Relaxed structures: AlN

A uniaxial stress strained AlN along [11-20]. Positive strain is tensile. The atoms and the rest of the lattice relaxed, so that the only stress is the imposed one.

AlN (P63mc), relaxed in revPBE+D3(BJ) (SIESTA):
{"group": "P6_3mc", "cell": {"a": 3.093, "c": 4.96}, "sites": [["Al", "2b", "1/3", "2/3", 0.0018], ["N", "2b", "1/3", "2/3", 0.3832]]}

AlN (P63mc), +1% uniaxial strain along [11-20], relaxed in r2SCAN (VASP):
{"group": "Cmc2_1", "cell": {"a": 3.136, "b": 5.363, "c": 4.966}, "sites": [["Al", "4a", 0, 0.333, 0.9988], ["N", "4a", 0, 0.3321, 0.6162]]}

AlN (P63mc), +1% uniaxial strain along [11-20], relaxed in revPBE+D3(BJ) (SIESTA):
{"group": "Cmc2_1", "cell": {"a": 3.124, "b": 5.341, "c": 4.95}, "sites": [["Al", "4a", 0, 0.3329, 0.9988], ["N", "4a", 0, 0.3319, 0.6162]]}

AlN (P63mc), +2% uniaxial strain along [11-20], relaxed in r2SCAN (VASP):
{"group": "Cmc2_1", "cell": {"a": 3.167, "b": 5.346, "c": 4.956}, "sites": [["Al", "4a", 0, 0.3326, 0.9993], ["N", "4a", 0, 0.3309, 0.6157]]}

AlN (P63mc), +2% uniaxial strain along [11-20], relaxed in revPBE+D3(BJ) (SIESTA):
{"group": "Cmc2_1", "cell": {"a": 3.155, "b": 5.324, "c": 4.94}, "sites": [["Al", "4a", 0, 0.3325, 0.9993], ["N", "4a", 0, 0.3305, 0.6157]]}

AlN (P63mc), +3% uniaxial strain along [11-20], relaxed in r2SCAN (VASP):
{"group": "Cmc2_1", "cell": {"a": 3.198, "b": 5.33, "c": 4.945}, "sites": [["Al", "4a", 0, 0.3323, 0.9998], ["N", "4a", 0, 0.3296, 0.6152]]}

AlN (P63mc), +3% uniaxial strain along [11-20], relaxed in revPBE+D3(BJ) (SIESTA):
{"group": "Cmc2_1", "cell": {"a": 3.186, "b": 5.306, "c": 4.928}, "sites": [["Al", "4a", 0, 0.3321, 0.9999], ["N", "4a", 0, 0.3291, 0.6151]]}

AlN (P63mc), +3% uniaxial strain along [11-20], other dimensions held, relaxed in r2SCAN (VASP):
{"group": "Cmc2_1", "cell": {"a": 3.198, "b": 5.378, "c": 4.976}, "sites": [["Al", "4a", 0, 0.3326, 0.9995], ["N", "4a", 0, 0.3306, 0.6155]]}

AlN (P63mc), +3% uniaxial strain along [11-20], other dimensions held, relaxed in revPBE+D3(BJ) (SIESTA):
{"group": "Cmc2_1", "cell": {"a": 3.186, "b": 5.358, "c": 4.96}, "sites": [["Al", "4a", 0, 0.3325, 0.9996], ["N", "4a", 0, 0.3302, 0.6154]]}
